Relaxed structures: Zn2NCl

The amount of C in strained Zn2NCl was varied, by putting it in place of one N atom in cells of 36 and 16 atoms. In each cell the atoms and the lattice normal to the strained plane relaxed.

C substituting for N in Zn2NCl (P3m1), under +2% of biaxial strain in the (0001) plane (on the ordered crystal's own axes), 11.1% C, spin-polarized, relaxed in PBE+D3(BJ) (VASP):
{"group": "R3m", "cell": {"a": 10.538, "c": 19.318}, "sites": [["C", "3a", 0, 0, 0.2578], ["Cl", "9b", 0.2203, 0.4406, 0.1018], ["Cl", "9b", 0.2218, 0.4436, 0.7643], ["Cl", "9b", 0.2221, 0.4443, 0.4321], ["N", "3a", 0, 0, 0.5962], ["N", "3a", 0, 0, 0.9297], ["N", "18c", 0.0012, 0.3336, 0.5964], ["Zn", "3a", 0, 0, 0.0279], ["Zn", "3a", 0, 0, 0.3578], ["Zn", "3a", 0, 0, 0.6941], ["Zn", "9b", 0.2216, 0.1108, 0.9169], ["Zn", "9b", 0.222, 0.4439, 0.2501], ["Zn", "9b", 0.2221, 0.1111, 0.2487], ["Zn", "18c", 0.0044, 0.3359, 0.0277]]}

C substituting for N in Zn2NCl (P3m1), under +2% of biaxial strain in the (0001) plane (on the ordered crystal's own axes), 25% C, relaxed in PBE+D3(BJ) (VASP):
{"group": "P3m1", "cell": {"a": 7.025, "c": 6.484}, "sites": [["C", "1a", 0, 0, 0.8889], ["Cl", "1b", "1/3", "2/3", 0.3738], ["Cl", "3d", 0.3383, 0.1691, 0.3677], ["N", "3d", 0.5002, 0.0003, 0.8755], ["Zn", "1a", 0, 0, 0.5897], ["Zn", "1b", "1/3", "2/3", 0.9127], ["Zn", "3d", 0.333, 0.1665, 0.9193], ["Zn", "3d", 0.5023, 0.0047, 0.5824]]}
